Relaxed structures: LuScP2

Films of LuScP2 with (110) faces were cut to different thicknesses. Each has the bulk's composition, and bare surfaces. Indices refer to the conventional cell of the ordered crystal (P4/mmm). On the cubic axes of the simpler crystal in which Lu and Sc aren't told apart, (110) is of the type {100}. The in-plane lattice was held at the bulk's, and all atoms relaxed.

LuScP2 (P4/mmm), relaxed in PBE (Quantum ESPRESSO):
{"group": "P4/mmm", "cell": {"a": 3.833, "c": 5.42}, "sites": [["Lu", "1a", 0, 0, 0], ["P", "1b", 0, 0, 0.5], ["P", "1c", 0.5, 0.5, 0], ["Sc", "1d", 0.5, 0.5, 0.5]]}

The (110) surface of LuScP2 (P4/mmm), 5.4 Å film, relaxed in PBE (Quantum ESPRESSO):
8
Lattice="5.4198 0 0 0 5.4204 0 0 0 15.7173" pbc="T T F"
P 0 0 6.372
P 2.71 2.71 6.463
Lu 0 2.71 6.609
Sc 2.71 0 6.654
Lu 0 0 9.109
Sc 2.71 2.71 9.063
P 2.71 0 9.254
P 0 2.71 9.345

The (110) surface of LuScP2 (P4/mmm), 8.2 Å film, relaxed in PBE (Quantum ESPRESSO):
12
Lattice="5.4198 0 0 0 5.4204 0 0 0 18.4346" pbc="T T F"
P 0 0 6.405
P 2.71 2.71 6.497
Sc 2.71 0 6.641
Lu 0 2.71 6.565
Lu 0 0 9.217
P 2.71 0 9.217
P 0 2.71 9.217
Sc 2.71 2.71 9.217
Sc 2.71 0 11.794
Lu 0 2.71 11.87
P 2.71 2.71 11.938
P 0 0 12.03

The (110) surface of LuScP2 (P4/mmm), 10.9 Å film, relaxed in PBE (Quantum ESPRESSO):
16
Lattice="5.4198 0 0 0 5.4204 0 0 0 21.152" pbc="T T F"
P 0 0 6.37
P 2.71 2.71 6.515
Lu 0 2.71 6.574
Sc 2.71 0 6.665
Lu 0 0 9.192
P 2.71 0 9.247
P 0 2.71 9.24
Sc 2.71 2.71 9.209
P 0 0 11.911
Sc 2.71 0 11.943
P 2.71 2.71 11.905
Lu 0 2.71 11.96
Sc 2.71 2.71 14.487
Lu 0 0 14.578
P 2.71 0 14.637
P 0 2.71 14.782
